Relaxed structures: MnSi

Films of MnSi with (001) faces were cut to different thicknesses. Each has the bulk's composition, and bare surfaces. The in-plane lattice was held at the bulk's, and all atoms relaxed.

The (001) surface of MnSi (P213), 11.2 Å film, spin-polarized, relaxed in PBEsol:
20
Lattice="4.4702 0 0 0 4.4702 0 0 0 22.9501" pbc="T T F"
Mn 1.719 0.622 6.591
Si 3.946 1.568 6.624
Si 1.511 2.913 7.35
Mn 3.808 3.812 7.49
Mn 2.811 1.625 8.737
Si 0.643 0.676 8.853
Mn 0.598 2.851 9.731
Si 2.892 3.778 9.658
Mn 1.602 0.608 10.985
Si 3.752 1.555 11.054
Si 1.517 2.915 11.896
Mn 3.837 3.862 11.965
Mn 2.834 1.619 13.219
Si 0.656 0.693 13.292
Si 2.878 3.794 14.097
Mn 0.576 2.845 14.213
Mn 1.573 0.658 15.46
Si 3.746 1.558 15.6
Si 1.711 2.902 16.326
Mn 3.954 3.848 16.359
